Relaxed structures: Sb2Se2Te

In Sb2Se2Te, one Te atom in 7 was replaced by P, As or Bi. All runs used one cell of 35 atoms, in which the atoms and the lattice relaxed.

P substituting for Te in Sb2Se2Te (R-3m), 1 in 7, relaxed in PBE+D3(BJ) (VASP):
{"group": "R-3", "cell": {"a": 10.769, "c": 28.497}, "sites": [["P", "3a", 0, 0, 0], ["Sb", "6c", 0, 0, 0.4093], ["Sb", "18f", 0.044, 0.2248, 0.0641], ["Sb", "18f", 0.0496, 0.2414, 0.2598], ["Se", "6c", 0, 0, 0.2067], ["Se", "18f", 0.0402, 0.2398, 0.4578], ["Se", "18f", 0.0467, 0.2348, 0.8768], ["Te", "18f", 0.0459, 0.2339, 0.6665]]}

As substituting for Te in Sb2Se2Te (R-3m), 1 in 7, relaxed in PBE+D3(BJ) (VASP):
{"group": "R-3", "cell": {"a": 10.794, "c": 28.505}, "sites": [["As", "3a", 0, 0, 0], ["Sb", "6c", 0, 0, 0.4087], ["Sb", "18f", 0.0448, 0.2282, 0.0659], ["Sb", "18f", 0.049, 0.2409, 0.2602], ["Se", "6c", 0, 0, 0.2071], ["Se", "18f", 0.0437, 0.2393, 0.4583], ["Se", "18f", 0.0469, 0.2355, 0.8763], ["Te", "18f", 0.0461, 0.2347, 0.6665]]}

Bi substituting for Te in Sb2Se2Te (R-3m), 1 in 7, relaxed in PBE+D3(BJ) (VASP):
{"group": "R-3", "cell": {"a": 10.863, "c": 28.531}, "sites": [["Bi", "3a", 0, 0, 0], ["Sb", "6c", 0, 0, 0.4061], ["Sb", "18f", 0.0473, 0.8105, 0.0713], ["Sb", "18f", 0.0477, 0.8085, 0.2613], ["Se", "6c", 0, 0, 0.2082], ["Se", "18f", 0.048, 0.8104, 0.8749], ["Se", "18f", 0.0537, 0.8164, 0.4593], ["Te", "18f", 0.0472, 0.8089, 0.6666]]}
